Trigonal Al2Cu3Ge from first principles

This crystal was built from Mg2Cu3Ge (R-3m) by replacing Mg by Al.

How was it computed?
We optimised the atoms and lattice with plane-wave r2SCAN, keeping the symmetry. For comparison we relaxed it with PBEsol.

Computing times, on virtual CPUs of a shared AMD EPYC server
Method | k-points | One run
r2SCAN | 9×9×9 | 42 s on 1 CPU
PBEsol | 9×9×9 | 25 s on 1 CPU
r2SCAN+SOC | 9×9×9 | 2.3 min on 4 CPUs
HSE06 | 7×7×7 | 47 s on 4 CPUs
One run is the wall time to compute the 6-atom cell from scratch, at fixed geometry with those k-points, plus any analysis of its bands, orbitals and charges, which differs between methods.

A machine-learned potential finds that this structure, once disturbed, distorts and gains at least 37 meV per atom. The plasma energy is the unscreened one, from the bands' slopes on the Fermi surface, which was sampled on a fine grid of its own, and not on the k-mesh. It is not the plasmon's energy, which is shifted by transitions between bands. Among metals that have been measured, Drude fits to optical data mostly come within 10% of such values for simple and noble metals. They are up to about 40% lower for transition metals and their compounds, and lower still for strongly correlated ones. The mean over directions is a root mean square. The product ρλ of resistivity and mean free path follows from the Fermi surface alone, which was sampled on a fine grid of its own, and not on the k-mesh. It assumes one mean free path λ for all electrons, and gives neither ρ nor λ by itself. The smaller it is, the less resistivity a thin film's or wire's surfaces add. As a guide to real films it is rough: among metals that have been measured, fits to resistivity against thickness match it for some, and are larger for most, at times tenfold. The mean over directions is a harmonic one.

Where are the atoms?
{"space_group": "R-3m (No. 166, hexagonal axes)", "abc_angstrom": [4.945, 4.945, 11.646], "angles": [90, 90, 120], "sites": [["Al", "6c", 0, 0, 0.3752], ["Cu", "9d", 0, 0.5, 0.5], ["Ge", "3a", 0, 0, 0]]}

What is known of its stability?
At 0 K, PBEsol finds it unstable, with imaginary vibration at the zone centre (down to 55i cm⁻¹). In r2SCAN it is unstable against its elements.

What does the calculation predict?
Formation energy (eV/atom): r2SCAN gives 0.037, PBEsol gives −0.008
Volume per atom (Å³): r2SCAN gives 13.70, PBEsol gives 13.69
Drude plasma energy (mean over directions), in eV: r2SCAN gives 6.95, PBEsol gives 7.20
Resistivity times mean free path, ρλ (mean over directions), in 10⁻¹⁶ Ω m²: r2SCAN gives 9.0, PBEsol gives 8.3

It has no band gap in r2SCAN. It has none in HSE06 either.